Relaxed structures: GeSe

Biaxial strain was applied to GeSe in the (10-10) plane. Positive strain is tensile. The atoms and the rest of the lattice relaxed, so that the only stress is the imposed one.

GeSe (P63/mmc), unstable to distortion according to a learned potential, relaxed in r2SCAN (our DFT code):
{"group": "P6_3/mmc", "cell": {"a": 3.849, "c": 7.051}, "sites": [["Ge", "2c", "1/3", "2/3", 0.25], ["Se", "2a", 0, 0, 0]]}

GeSe (P63/mmc), unstable to distortion according to a learned potential, relaxed in PBEsol (GPAW):
{"group": "P6_3/mmc", "cell": {"a": 3.775, "c": 7.007}, "sites": [["Ge", "2c", "1/3", "2/3", 0.25], ["Se", "2a", 0, 0, 0]]}

GeSe (P63/mmc), unstable to distortion according to a learned potential, relaxed in OFR2 (VASP):
{"group": "P6_3/mmc", "cell": {"a": 3.79, "c": 7.004}, "sites": [["Ge", "2c", "1/3", "2/3", 0.25], ["Se", "2a", 0, 0, 0]]}

GeSe (P63/mmc), unstable to distortion according to a learned potential, relaxed in HISS (our DFT code):
{"group": "P6_3/mmc", "cell": {"a": 3.843, "c": 7.026}, "sites": [["Ge", "2c", "1/3", "2/3", 0.25], ["Se", "2a", 0, 0, 0]]}

GeSe (P63/mmc), unstable to distortion according to a learned potential, relaxed in LDA (CP2K):
{"group": "P6_3/mmc", "cell": {"a": 3.752, "c": 6.969}, "sites": [["Ge", "2c", "1/3", "2/3", 0.25], ["Se", "2a", 0, 0, 0]]}

GeSe (P63/mmc), -2.4% biaxial strain in the (10-10) plane, relaxed in r2SCAN (our DFT code):
{"group": "Cmcm", "cell": {"a": 3.756, "b": 6.821, "c": 6.882}, "sites": [["Ge", "4c", 0, 0.3327, 0.75], ["Se", "4a", 0, 0, 0]]}

GeSe (P63/mmc), -2.4% biaxial strain in the (10-10) plane, relaxed in PBEsol (GPAW):
{"group": "Cmcm", "cell": {"a": 3.684, "b": 6.738, "c": 6.839}, "sites": [["Ge", "4c", 0, 0.3291, 0.75], ["Se", "4a", 0, 0, 0]]}

GeSe (P63/mmc), -2.4% biaxial strain in the (10-10) plane, relaxed in OFR2 (VASP):
{"group": "Cmcm", "cell": {"a": 3.699, "b": 6.783, "c": 6.836}, "sites": [["Ge", "4c", 0, 0.3306, 0.75], ["Se", "4a", 0, 0, 0]]}

GeSe (P63/mmc), -2.4% biaxial strain in the (10-10) plane, relaxed in HSE06 (our DFT code):
{"group": "Cmcm", "cell": {"a": 3.752, "b": 6.813, "c": 6.869}, "sites": [["Ge", "4c", 0, 0.3331, 0.75], ["Se", "4a", 0, 0, 0]]}

GeSe (P63/mmc), -2.4% biaxial strain in the (10-10) plane, relaxed in HISS (our DFT code):
{"group": "Cmcm", "cell": {"a": 3.751, "b": 6.814, "c": 6.857}, "sites": [["Ge", "4c", 0, 0.3346, 0.75], ["Se", "4a", 0, 0, 0]]}

GeSe (P63/mmc), -2.4% biaxial strain in the (10-10) plane, relaxed in LDA (CP2K):
{"group": "Cmcm", "cell": {"a": 3.662, "b": 6.68, "c": 6.802}, "sites": [["Ge", "4c", 0, 0.3292, 0.75], ["Se", "4a", 0, 0, 0]]}

GeSe (P63/mmc), -1.2% biaxial strain in the (10-10) plane, relaxed in r2SCAN (our DFT code):
{"group": "Cmcm", "cell": {"a": 3.802, "b": 6.743, "c": 6.967}, "sites": [["Ge", "4c", 0, 0.3331, 0.75], ["Se", "4a", 0, 0, 0]]}

GeSe (P63/mmc), -1.2% biaxial strain in the (10-10) plane, relaxed in PBEsol (GPAW):
{"group": "Cmcm", "cell": {"a": 3.729, "b": 6.643, "c": 6.923}, "sites": [["Ge", "4c", 0, 0.331, 0.75], ["Se", "4a", 0, 0, 0]]}

GeSe (P63/mmc), -1.2% biaxial strain in the (10-10) plane, relaxed in OFR2 (VASP):
{"group": "Cmcm", "cell": {"a": 3.745, "b": 6.693, "c": 6.92}, "sites": [["Ge", "4c", 0, 0.3313, 0.75], ["Se", "4a", 0, 0, 0]]}

GeSe (P63/mmc), -1.2% biaxial strain in the (10-10) plane, relaxed in HSE06 (our DFT code):
{"group": "Cmcm", "cell": {"a": 3.798, "b": 6.734, "c": 6.954}, "sites": [["Ge", "4c", 0, 0.3332, 0.75], ["Se", "4a", 0, 0, 0]]}

GeSe (P63/mmc), -1.2% biaxial strain in the (10-10) plane, relaxed in HISS (our DFT code):
{"group": "Cmcm", "cell": {"a": 3.797, "b": 6.734, "c": 6.942}, "sites": [["Ge", "4c", 0, 0.334, 0.75], ["Se", "4a", 0, 0, 0]]}

GeSe (P63/mmc), -1.2% biaxial strain in the (10-10) plane, relaxed in LDA (CP2K):
{"group": "Cmcm", "cell": {"a": 3.707, "b": 6.589, "c": 6.885}, "sites": [["Ge", "4c", 0, 0.3313, 0.75], ["Se", "4a", 0, 0, 0]]}

GeSe (P63/mmc), +1.2% biaxial strain in the (10-10) plane, relaxed in r2SCAN (our DFT code):
{"group": "Cmcm", "cell": {"a": 3.895, "b": 6.585, "c": 7.136}, "sites": [["Ge", "4c", 0, 0.3337, 0.75], ["Se", "4a", 0, 0, 0]]}

GeSe (P63/mmc), +1.2% biaxial strain in the (10-10) plane, relaxed in PBEsol (GPAW):
{"group": "Cmcm", "cell": {"a": 3.82, "b": 6.446, "c": 7.092}, "sites": [["Ge", "4c", 0, 0.3352, 0.75], ["Se", "4a", 0, 0, 0]]}

GeSe (P63/mmc), +1.2% biaxial strain in the (10-10) plane, relaxed in OFR2 (VASP):
{"group": "Cmcm", "cell": {"a": 3.836, "b": 6.465, "c": 7.088}, "sites": [["Ge", "4c", 0, 0.3361, 0.75], ["Se", "4a", 0, 0, 0]]}

GeSe (P63/mmc), +1.2% biaxial strain in the (10-10) plane, relaxed in HSE06 (our DFT code):
{"group": "Cmcm", "cell": {"a": 3.89, "b": 6.585, "c": 7.122}, "sites": [["Ge", "4c", 0, 0.3334, 0.75], ["Se", "4a", 0, 0, 0]]}

GeSe (P63/mmc), +1.2% biaxial strain in the (10-10) plane, relaxed in HISS (our DFT code):
{"group": "Cmcm", "cell": {"a": 3.889, "b": 6.582, "c": 7.11}, "sites": [["Ge", "4c", 0, 0.3327, 0.75], ["Se", "4a", 0, 0, 0]]}

GeSe (P63/mmc), +1.2% biaxial strain in the (10-10) plane, relaxed in LDA (CP2K):
{"group": "Cmcm", "cell": {"a": 3.797, "b": 6.416, "c": 7.052}, "sites": [["Ge", "4c", 0, 0.3351, 0.75], ["Se", "4a", 0, 0, 0]]}

GeSe (P63/mmc), +2.4% biaxial strain in the (10-10) plane, relaxed in r2SCAN (our DFT code):
{"group": "Cmcm", "cell": {"a": 3.941, "b": 6.508, "c": 7.221}, "sites": [["Ge", "4c", 0, 0.3339, 0.75], ["Se", "4a", 0, 0, 0]]}

GeSe (P63/mmc), +2.4% biaxial strain in the (10-10) plane, relaxed in PBEsol (GPAW):
{"group": "Cmcm", "cell": {"a": 3.865, "b": 6.361, "c": 7.176}, "sites": [["Ge", "4c", 0, 0.337, 0.75], ["Se", "4a", 0, 0, 0]]}

GeSe (P63/mmc), +2.4% biaxial strain in the (10-10) plane, relaxed in HSE06 (our DFT code):
{"group": "Cmcm", "cell": {"a": 3.936, "b": 6.511, "c": 7.207}, "sites": [["Ge", "4c", 0, "1/3", 0.75], ["Se", "4a", 0, 0, 0]]}

GeSe (P63/mmc), +2.4% biaxial strain in the (10-10) plane, relaxed in HISS (our DFT code):
{"group": "Cmcm", "cell": {"a": 3.935, "b": 6.513, "c": 7.194}, "sites": [["Ge", "4c", 0, 0.3316, 0.75], ["Se", "4a", 0, 0, 0]]}

GeSe (P63/mmc), +2.4% biaxial strain in the (10-10) plane, relaxed in LDA (CP2K):
{"group": "Cmcm", "cell": {"a": 3.842, "b": 6.338, "c": 7.136}, "sites": [["Ge", "4c", 0, 0.3368, 0.75], ["Se", "4a", 0, 0, 0]]}

GeSe (P63/mmc), +2.4% biaxial strain in the (10-10) plane, other dimensions held, relaxed in r2SCAN (our DFT code):
{"group": "Cmcm", "cell": {"a": 3.941, "b": 6.666, "c": 7.221}, "sites": [["Ge", "4c", 0, 0.3325, 0.75], ["Se", "4a", 0, 0, 0]]}

GeSe (P63/mmc), +2.4% biaxial strain in the (10-10) plane, other dimensions held, relaxed in PBEsol (GPAW):
{"group": "Cmcm", "cell": {"a": 3.865, "b": 6.538, "c": 7.176}, "sites": [["Ge", "4c", 0, 0.3346, 0.75], ["Se", "4a", 0, 0, 0]]}

GeSe (P63/mmc), +2.4% biaxial strain in the (10-10) plane, other dimensions held, relaxed in OFR2 (VASP):
{"group": "Cmcm", "cell": {"a": 3.881, "b": 6.565, "c": 7.172}, "sites": [["Ge", "4c", 0, 0.3344, 0.75], ["Se", "4a", 0, 0, 0]]}

GeSe (P63/mmc), +2.4% biaxial strain in the (10-10) plane, other dimensions held, relaxed in HSE06 (our DFT code):
{"group": "Cmcm", "cell": {"a": 3.936, "b": 6.658, "c": 7.207}, "sites": [["Ge", "4c", 0, 0.3326, 0.75], ["Se", "4a", 0, 0, 0]]}

GeSe (P63/mmc), +2.4% biaxial strain in the (10-10) plane, other dimensions held, relaxed in HISS (our DFT code):
{"group": "Cmcm", "cell": {"a": 3.935, "b": 6.656, "c": 7.194}, "sites": [["Ge", "4c", 0, 0.3316, 0.75], ["Se", "4a", 0, 0, 0]]}

GeSe (P63/mmc), +2.4% biaxial strain in the (10-10) plane, other dimensions held, relaxed in LDA (CP2K):
{"group": "Cmcm", "cell": {"a": 3.842, "b": 6.499, "c": 7.136}, "sites": [["Ge", "4c", 0, 0.3346, 0.75], ["Se", "4a", 0, 0, 0]]}
